Relaxed structures: TiVO3

One point defect at a time was put into TiVO3: O vacancy (site 1 of 2); V vacancy; Ti-on-V antisite. The perfect cell has 40 atoms. Its lattice was held, and the atoms relaxed.

TiVO3 (R32), spin-polarized, not the ground state, relaxed in r2SCAN:
{"group": "R32", "cell": {"a": 5.043, "c": 13.895}, "sites": [["O", "9d", 0, 0.3187, 0], ["O", "9e", 0, 0.6896, 0.5], ["Ti", "6c", 0, 0, 0.4051], ["V", "6c", 0, 0, 0.0951]]}

TiVO3 (R32), spin-polarized, not the ground state, relaxed in PBEsol:
{"group": "R32", "cell": {"a": 4.92, "c": 14.098}, "sites": [["O", "9d", 0, 0.3159, 0], ["O", "9e", 0, 0.6813, 0.5], ["Ti", "6c", 0, 0, 0.4059], ["V", "6c", 0, 0, 0.0921]]}

A neutral O vacancy (site 1 of 2) in TiVO3 (R32), 40-atom cell, spin-polarized, not the ground state, relaxed in r2SCAN:
{"group": "C2", "cell": {"a": 10.942, "b": 10.087, "c": 7.441, "beta": 96.34}, "sites": [["O", "2a", 0, 0.2158, 0], ["O", "2a", 0, 0.7166, 0], ["O", "2b", 0, 0.0318, 0.5], ["O", "4c", 0.0738, 0.2989, 0.6515], ["O", "4c", 0.0767, 0.7968, 0.655], ["O", "4c", 0.0787, 0.4557, 0.161], ["O", "4c", 0.08, 0.9542, 0.1593], ["O", "4c", 0.1697, 0.7048, 0.3411], ["O", "4c", 0.1706, 0.5479, 0.8441], ["O", "4c", 0.1729, 0.0472, 0.8442], ["O", "4c", 0.1742, 0.2015, 0.3432], ["O", "4c", 0.2456, 0.4653, 0.4967], ["O", "4c", 0.2497, 0.2813, 0.0004], ["Ti", "4c", 0.0949, 0.8767, 0.406], ["Ti", "4c", 0.0983, 0.3704, 0.3937], ["Ti", "4c", 0.1555, 0.6281, 0.0939], ["Ti", "4c", 0.1558, 0.1232, 0.0933], ["V", "4c", 0.0943, 0.8753, 0.9049], ["V", "4c", 0.0953, 0.3749, 0.9047], ["V", "4c", 0.149, 0.623, 0.5915], ["V", "4c", 0.1564, 0.1255, 0.5948]]}

A neutral O vacancy (site 1 of 2) in TiVO3 (R32), 40-atom cell, spin-polarized, not the ground state, relaxed in PBEsol:
{"group": "C2", "cell": {"a": 10.982, "b": 9.839, "c": 7.372, "beta": 98.45}, "sites": [["O", "2a", 0, 0.2162, 0], ["O", "2a", 0, 0.7182, 0], ["O", "2b", 0, 0.0362, 0.5], ["O", "4c", 0.0777, 0.7957, 0.6591], ["O", "4c", 0.0781, 0.4551, 0.1576], ["O", "4c", 0.0784, 0.2945, 0.6576], ["O", "4c", 0.0794, 0.9541, 0.1584], ["O", "4c", 0.1677, 0.5459, 0.8414], ["O", "4c", 0.1691, 0.7046, 0.344], ["O", "4c", 0.171, 0.0455, 0.8394], ["O", "4c", 0.1749, 0.2012, 0.3437], ["O", "4c", 0.2449, 0.4667, 0.4987], ["O", "4c", 0.2496, 0.7852, 0.0006], ["Ti", "4c", 0.0928, 0.3698, 0.3969], ["Ti", "4c", 0.0957, 0.8791, 0.408], ["Ti", "4c", 0.1558, 0.627, 0.0953], ["Ti", "4c", 0.1574, 0.1242, 0.0926], ["V", "4c", 0.092, 0.8759, 0.9079], ["V", "4c", 0.092, 0.3742, 0.9079], ["V", "4c", 0.1517, 0.6241, 0.5925], ["V", "4c", 0.1602, 0.1249, 0.5915]]}

A neutral V vacancy in TiVO3 (R32), 40-atom cell, spin-polarized, not the ground state, relaxed in r2SCAN:
39
Lattice="5.8034 0 4.6574 2.9317 5.0433 -4.6188 -2.9317 5.0433 4.6188" pbc="T T T"
O 4.387 4.646 -2.397
O 1.475 4.693 -2.286
Ti 4.441 6.15 -1.332
V 1.48 6.344 -0.947
O 4.265 2.704 0.028
O 1.339 2.988 0.026
O 0.008 5.351 0.021
O 3.058 5.52 -0.011
O 5.654 5.668 0.035
O 1.345 8.064 0.028
V 2.917 3.787 0.993
V 7.261 6.29 1.013
V 2.899 8.828 1.035
Ti -0.014 3.784 1.384
Ti 4.385 6.329 1.401
Ti -0.009 8.791 1.382
O 2.868 7.152 2.228
O -0.053 2.053 2.331
O 1.499 4.619 2.336
O -0.087 7.094 2.339
O 5.857 2.055 2.365
O 2.883 2.19 2.353
O 4.282 4.606 2.358
O 5.886 7.113 2.367
Ti 1.532 6.449 3.287
Ti 5.627 8.842 3.304
Ti 5.801 3.785 3.385
V 2.841 3.79 3.69
V -1.461 6.264 3.671
O 5.765 0.261 4.632
O 2.76 5.573 4.619
O 1.414 2.815 4.662
O 4.431 3.015 4.672
O 0.091 5.517 4.654
O 4.596 8.027 4.662
V 4.324 6.32 5.63
Ti 1.388 6.321 6.019
O 1.427 4.6 6.853
O 4.302 4.682 6.981

A neutral V vacancy in TiVO3 (R32), 40-atom cell, spin-polarized, not the ground state, relaxed in PBEsol (doubtful):
39
Lattice="5.6604 0 4.7242 2.8606 4.9197 -4.6866 -2.8606 4.9197 4.6866" pbc="T T T"
O 4.321 4.514 -2.468
O 1.426 4.604 -2.309
Ti 4.338 5.999 -1.336
V 1.43 6.162 -1.003
O 4.127 2.702 0.04
O 2.927 5.333 -0.011
O 5.589 5.526 0.047
O 1.359 7.855 0
O 1.329 2.898 0.057
O 0.012 5.246 0.051
V 2.828 8.612 1.017
V 2.841 3.687 1.069
V 7.078 6.143 1.087
Ti -0.013 3.692 1.414
Ti 4.264 6.12 1.376
Ti -0.048 8.612 1.357
O 2.793 7.021 2.225
O -0.064 1.988 2.38
O 5.74 2.003 2.409
O 2.82 2.144 2.389
O 1.481 4.504 2.388
O 4.161 4.469 2.402
O -0.096 6.924 2.376
O 5.743 6.928 2.402
Ti 1.491 6.298 3.351
Ti 5.486 8.619 3.368
Ti 5.658 3.692 3.453
V 2.802 3.698 3.703
V -1.441 6.136 3.684
O 5.607 0.33 4.7
O 1.364 2.794 4.699
O 0.054 5.347 4.694
O 2.764 5.413 4.688
O 4.443 7.768 4.741
O 4.297 2.932 4.77
V 4.226 6.165 5.774
Ti 1.404 6.182 6.063
O 1.356 4.461 6.918
O 4.19 4.584 7.099

A neutral Ti-on-V antisite in TiVO3 (R32), 40-atom cell, spin-polarized, not the ground state, relaxed in r2SCAN:
{"group": "R3", "cell": {"a": 10.087, "c": 13.895}, "sites": [["O", "9b", 0.0002, 0.3399, 0.1244], ["O", "9b", 0.0024, 0.6566, 0.6256], ["O", "9b", 0.0071, 0.833, 0.4577], ["O", "9b", 0.0105, 0.1781, 0.9579], ["O", "9b", 0.1562, 0.001, 0.6238], ["O", "9b", 0.159, 0.1572, 0.1282], ["O", "9b", 0.1682, 0.6759, 0.4575], ["O", "9b", 0.17, 0.4887, 0.9578], ["Ti", "3a", 0, 0, 0.2244], ["Ti", "3a", 0, 0, 0.5285], ["Ti", "3a", 0, 0, 0.7174], ["Ti", "9b", 0.005, 0.5035, 0.7211], ["Ti", "9b", 0.0054, 0.5033, 0.5296], ["V", "3a", 0, 0, 0.0321], ["V", "9b", 0.0003, 0.5006, 0.0296], ["V", "9b", 0.0005, 0.4995, 0.2193]]}

A neutral Ti-on-V antisite in TiVO3 (R32), 40-atom cell, spin-polarized, not the ground state, relaxed in PBEsol:
{"group": "R3", "cell": {"a": 9.839, "c": 14.098}, "sites": [["O", "9b", 0.0003, 0.3417, 0.8737], ["O", "9b", 0.0028, 0.6608, 0.3753], ["O", "9b", 0.005, 0.171, 0.709], ["O", "9b", 0.0083, 0.8325, 0.2072], ["O", "9b", 0.1602, 0.0008, 0.3728], ["O", "9b", 0.1603, 0.1555, 0.8789], ["O", "9b", 0.1672, 0.488, 0.7086], ["O", "9b", 0.1687, 0.6775, 0.2069], ["Ti", "3a", 0, 0, 0.2786], ["Ti", "3a", 0, 0, 0.4651], ["Ti", "3a", 0, 0, 0.9745], ["Ti", "9b", 0.0063, 0.5055, 0.4704], ["Ti", "9b", 0.0104, 0.504, 0.2813], ["V", "3a", 0, 0, 0.7859], ["V", "9b", 0.0003, 0.4995, 0.966], ["V", "9b", 0.1662, 0.8318, 0.1153]]}
